Relaxed structures: Cu3Al

In Cu3Al, every Cu atom was replaced by Ti, Ru or Ag. Each began in the structure of Cu3Al, and the atoms and the lattice relaxed within its symmetry.

Cu3Al (Fm-3m), relaxed in LDA (VASP):
{"group": "Fm-3m", "cell": {"a": 5.711}, "sites": [["Al", "4a", 0, 0, 0], ["Cu", "4b", 0, 0, 0.5], ["Cu", "8c", 0.25, 0.25, 0.25]]}

Ti3Al (Fm-3m), spin-polarized, relaxed in LDA (VASP):
{"group": "Fm-3m", "cell": {"a": 6.302}, "sites": [["Al", "4a", 0, 0, 0], ["Ti", "4b", 0, 0, 0.5], ["Ti", "8c", 0.25, 0.25, 0.25]]}

Ru3Al (Fm-3m), relaxed in LDA (VASP):
{"group": "Fm-3m", "cell": {"a": 5.974}, "sites": [["Al", "4a", 0, 0, 0], ["Ru", "4b", 0, 0, 0.5], ["Ru", "8c", 0.25, 0.25, 0.25]]}

Ag3Al (Fm-3m), unstable to distortion according to a learned potential, relaxed in LDA (VASP):
{"group": "Fm-3m", "cell": {"a": 6.319}, "sites": [["Ag", "4b", 0, 0, 0.5], ["Ag", "8c", 0.25, 0.25, 0.25], ["Al", "4a", 0, 0, 0]]}

Ag3Al (Fm-3m), unstable to distortion according to a learned potential, relaxed in r2SCAN (GPAW):
{"group": "Fm-3m", "cell": {"a": 6.447}, "sites": [["Ag", "4b", 0, 0, 0.5], ["Ag", "8c", 0.25, 0.25, 0.25], ["Al", "4a", 0, 0, 0]]}

Ru3Al (Fm-3m), held on the lattice of Cu3Al, relaxed in LDA (VASP):
{"group": "Fm-3m", "cell": {"a": 5.711}, "sites": [["Al", "4a", 0, 0, 0], ["Ru", "4b", 0, 0, 0.5], ["Ru", "8c", 0.25, 0.25, 0.25]]}
